Computed properties of K3Tl2InO6 (C2/m)

K3Tl2InO6 was modelled from CsTlO2 (R-3m) by replacing 33.3% of the Tl by In in an ordered pattern, then replacing Cs by K.

Structure relaxed by r2SCAN in our DFT code. Also run on that structure: the hybrid HSE06 (VASP). Relaxed separately: PBEsol (our DFT code).

Computing times, on virtual CPUs of a shared AMD EPYC server
Method | k-points | One run
r2SCAN (our DFT code) | 6×6×5 | 92 s on 1 CPU
r2SCAN (GPAW) | 6×6×5 | not given
PBEsol (our DFT code) | 6×6×5 | 48 s on 1 CPU
r2SCAN+D3(BJ)-ATM (our DFT code) | 6×6×5 | 45 s on 1 CPU
TASK (VASP) | 6×6×5 | not given
HSE06 (VASP) | 4×4×3 | not given
One run is the wall time to compute the 12-atom cell from scratch, at fixed geometry with those k-points, plus any analysis of its bands, orbitals and charges, which differs between methods.

Spin-orbit coupling is left out of the properties listed below, though the crystal holds Tl.

The crystal is monoclinic (C2/m). Its primitive cell in POSCAR format:
K3Tl2InO6
1.0
0 5.8927 -0.0002
-5.1032 -2.9463 0.0001
0 -1.9644 6.1038
O K In Tl
6 3 1 2
Direct
0.2187 0.9879 0.6922
0.5764 0.6667 0.6928
0.8975 0.3454 0.6922
0.448 0.3454 0.3078
0.7692 0.9879 0.3078
0.0902 0.6667 0.3072
0.0019 0.0039 0
0.3333 0.6667 0
0.6647 0.3295 0
0.8333 0.6667 0.5
0.1668 0.3336 0.5
0.4999 0.9997 0.5

K has 6 O at 2.69 to 2.77 Å; Tl has 6 O at 2.32 Å; In has 6 O at 2.23 Å.

Property | Method and value
Band gap (eV) | r2SCAN gives 1.62, HSE06 gives 2.43, PBEsol gives 1.23
Formation energy (eV/atom) | r2SCAN gives −1.390, PBEsol gives −1.281
Volume per atom (Å³) | r2SCAN gives 15.30, PBEsol gives 15.18
Bulk modulus (GPa) | PBEsol gives 86
Harmonic-mean electron mass (m_e) | r2SCAN gives 0.326, PBEsol gives 0.300
Shear modulus (GPa) | PBEsol gives 40

In r2SCAN the gap is indirect; the valence edge is mainly O p. TASK in the program VASP disagrees on the harmonic-mean electron mass, giving 0.457 m_e.

At 0 K, PBEsol finds no imaginary vibration at the zone centre.